Relaxed structures: Au5Sb3

One point defect at a time was put into Au5Sb3: Sb vacancy (site 1 of 3); Au-on-Sb antisite (site 3 of 3). The perfect cell has 32 atoms. Its lattice was held, and the atoms relaxed.

Au5Sb3 (Pmm2), relaxed in PBEsol:
{"group": "Pmm2", "cell": {"a": 7.61, "b": 7.612, "c": 2.932}, "sites": [["Au", "1a", 0, 0, 0.0034], ["Au", "4i", 0.2331, 0.2331, 0.5034], ["Sb", "1b", 0, 0.5, 0.3549], ["Sb", "1c", 0.5, 0, 0.6509], ["Sb", "1d", 0.5, 0.5, 0.5031]]}

A neutral Sb vacancy (site 1 of 3) in Au5Sb3 (Pmm2), 32-atom cell, relaxed in PBEsol (doubtful: a reported test of magnetic order or of stability may not show what is said of it):
{"group": "Fmm2", "cell": {"a": 15.221, "b": 15.225, "c": 11.729}, "sites": [["Au", "8c", 0, 0.2489, 0.5142], ["Au", "8c", 0, 0.25, 0.2642], ["Au", "16e", 0.1098, 0.1293, 0.6389], ["Au", "16e", 0.11, 0.1293, 0.3896], ["Au", "16e", 0.1109, 0.1266, 0.8903], ["Au", "16e", 0.111, 0.1267, 0.1381], ["Sb", "4a", 0, 0, 0.0148], ["Sb", "4a", 0, 0, 0.2965], ["Sb", "4a", 0, 0, 0.7325], ["Sb", "8b", 0.25, 0.25, 0.1388], ["Sb", "8b", 0.25, 0.25, 0.3898], ["Sb", "8d", 0.2433, 0, 0.6389], ["Sb", "8d", 0.2435, 0, 0.3894]]}

A neutral Au-on-Sb antisite (site 3 of 3) in Au5Sb3 (Pmm2), 32-atom cell, relaxed in PBEsol:
{"group": "Fmm2", "cell": {"a": 15.221, "b": 15.225, "c": 11.729}, "sites": [["Au", "4a", 0, 0, 0.8758], ["Au", "8b", 0.25, 0.25, 0.2524], ["Au", "8b", 0.25, 0.25, 0.4992], ["Au", "16e", 0.1313, 0.1313, 0.8758], ["Au", "16e", 0.1331, 0.1331, 0.3758], ["Au", "16e", 0.1339, 0.1347, 0.6269], ["Au", "16e", 0.1347, 0.1339, 0.1247], ["Sb", "4a", 0, 0, 0.111], ["Sb", "4a", 0, 0, 0.3758], ["Sb", "4a", 0, 0, 0.6406], ["Sb", "8c", 0, 0.2488, 0.1601], ["Sb", "8c", 0, 0.2498, 0.9098], ["Sb", "8d", 0.2488, 0, 0.5915], ["Sb", "8d", 0.2497, 0, 0.8418]]}
